Relaxed structures: InGa5N6

One point defect at a time was put into InGa5N6: N vacancy (site 1 of 6); N vacancy (site 5 of 6). The perfect cell has 36 atoms. Its lattice was held, and the atoms relaxed.

A neutral N vacancy (site 1 of 6) in InGa5N6 (P3m1), 36-atom cell, relaxed in PBE (Quantum ESPRESSO):
{"group": "P31m", "cell": {"a": 5.672, "c": 16.086}, "sites": [["Ga", "1a", 0, 0, 0.1774], ["Ga", "1a", 0, 0, 0.4957], ["Ga", "2b", "1/3", "2/3", 0.1716], ["Ga", "2b", "1/3", "2/3", 0.4939], ["Ga", "3c", 0, 0.666, 0.6568], ["Ga", "3c", 0, 0.6691, 0.3318], ["Ga", "3c", 0, 0.6691, 0.0103], ["In", "1a", 0, 0, 0.8333], ["In", "2b", "1/3", "2/3", 0.8349], ["N", "1a", 0, 0, 0.6176], ["N", "1a", 0, 0, 0.9706], ["N", "2b", "1/3", "2/3", 0.2937], ["N", "2b", "1/3", "2/3", 0.6162], ["N", "2b", "1/3", "2/3", 0.9726], ["N", "3c", 0, 0.6653, 0.7775], ["N", "3c", 0, 0.6688, 0.4544], ["N", "3c", 0, 0.6693, 0.1344]]}

A neutral N vacancy (site 5 of 6) in InGa5N6 (P3m1), 36-atom cell, spin-polarized, relaxed in PBE (Quantum ESPRESSO):
{"group": "P31m", "cell": {"a": 5.672, "c": 16.086}, "sites": [["Ga", "1a", 0, 0, 0.1711], ["Ga", "1a", 0, 0, 0.495], ["Ga", "2b", "1/3", "2/3", 0.1695], ["Ga", "2b", "1/3", "2/3", 0.4968], ["Ga", "3c", 0, 0.6633, 0.0066], ["Ga", "3c", 0, 0.666, 0.3331], ["Ga", "3c", 0, 0.6712, 0.6591], ["In", "1a", 0, 0, 0.8501], ["In", "2b", "1/3", "2/3", 0.8317], ["N", "1a", 0, 0, 0.2936], ["N", "1a", 0, 0, 0.6169], ["N", "2b", "1/3", "2/3", 0.2923], ["N", "2b", "1/3", "2/3", 0.6198], ["N", "2b", "1/3", "2/3", 0.9689], ["N", "3c", 0, 0.6656, 0.4558], ["N", "3c", 0, 0.6691, 0.13], ["N", "3c", 0, 0.6788, 0.7803]]}
